Relaxed structures: TiSn2Si3O12

Biaxial strain was applied to TiSn2Si3O12 in the (100) plane. Positive strain is tensile. Indices refer to the conventional cell of the ordered crystal (P2). The atoms and the rest of the lattice relaxed, so that the only stress is the imposed one.

TiSn2Si3O12 (P2), -1% biaxial strain in the (100) plane, relaxed in PBEsol:
{"group": "P2", "cell": {"a": 5.759, "b": 5.057, "c": 9.181, "beta": 91.21}, "sites": [["O", "2e", 0.0663, 0.7278, 0.8632], ["O", "2e", 0.1581, 0.267, 0.3704], ["O", "2e", 0.1992, 0.8631, 0.5989], ["O", "2e", 0.2273, 0.3518, 0.0356], ["O", "2e", 0.3487, 0.4154, 0.7165], ["O", "2e", 0.4863, 0.8685, 0.1821], ["Si", "1a", 0, 0.5375, 0], ["Si", "2e", 0.2821, 0.722, 0.7493], ["Sn", "2e", 0.3768, 0.2275, 0.2147], ["Ti", "1b", 0, 0.0764, 0.5]]}

TiSn2Si3O12 (P2), +1% biaxial strain in the (100) plane, relaxed in PBEsol:
{"group": "P2", "cell": {"a": 5.721, "b": 5.159, "c": 9.367, "beta": 91.63}, "sites": [["O", "2e", 0.0735, 0.7268, 0.868], ["O", "2e", 0.1657, 0.2528, 0.3769], ["O", "2e", 0.1925, 0.8591, 0.606], ["O", "2e", 0.2244, 0.3557, 0.0424], ["O", "2e", 0.353, 0.4242, 0.7217], ["O", "2e", 0.4835, 0.877, 0.1829], ["Si", "1a", 0, 0.5396, 0], ["Si", "2e", 0.2851, 0.7245, 0.7534], ["Sn", "2e", 0.3731, 0.2277, 0.2176], ["Ti", "1b", 0, 0.0648, 0.5]]}

TiSn2Si3O12 (P2), +2% biaxial strain in the (100) plane, relaxed in PBEsol:
{"group": "P2", "cell": {"a": 5.7, "b": 5.21, "c": 9.46, "beta": 91.78}, "sites": [["O", "2e", 0.0778, 0.7261, 0.8705], ["O", "2e", 0.1695, 0.246, 0.3802], ["O", "2e", 0.1887, 0.857, 0.6093], ["O", "2e", 0.2226, 0.3573, 0.046], ["O", "2e", 0.3556, 0.4287, 0.7236], ["O", "2e", 0.4821, 0.8813, 0.1838], ["Si", "1a", 0, 0.5403, 0], ["Si", "2e", 0.2867, 0.7258, 0.7551], ["Sn", "2e", 0.3713, 0.2282, 0.2192], ["Ti", "1b", 0, 0.0591, 0.5]]}

TiSn2Si3O12 (P2), +2% biaxial strain in the (100) plane, other dimensions held, relaxed in PBEsol:
{"group": "P2", "cell": {"a": 5.74, "b": 5.21, "c": 9.46, "beta": 91.48}, "sites": [["O", "2e", 0.0793, 0.7247, 0.8707], ["O", "2e", 0.1683, 0.2442, 0.3801], ["O", "2e", 0.1881, 0.8559, 0.6093], ["O", "2e", 0.2208, 0.3564, 0.0466], ["O", "2e", 0.359, 0.4306, 0.7235], ["O", "2e", 0.4845, 0.8841, 0.1843], ["Si", "1a", 0, 0.5389, 0], ["Si", "2e", 0.2871, 0.7268, 0.755], ["Sn", "2e", 0.3707, 0.2297, 0.2193], ["Ti", "1b", 0, 0.0565, 0.5]]}
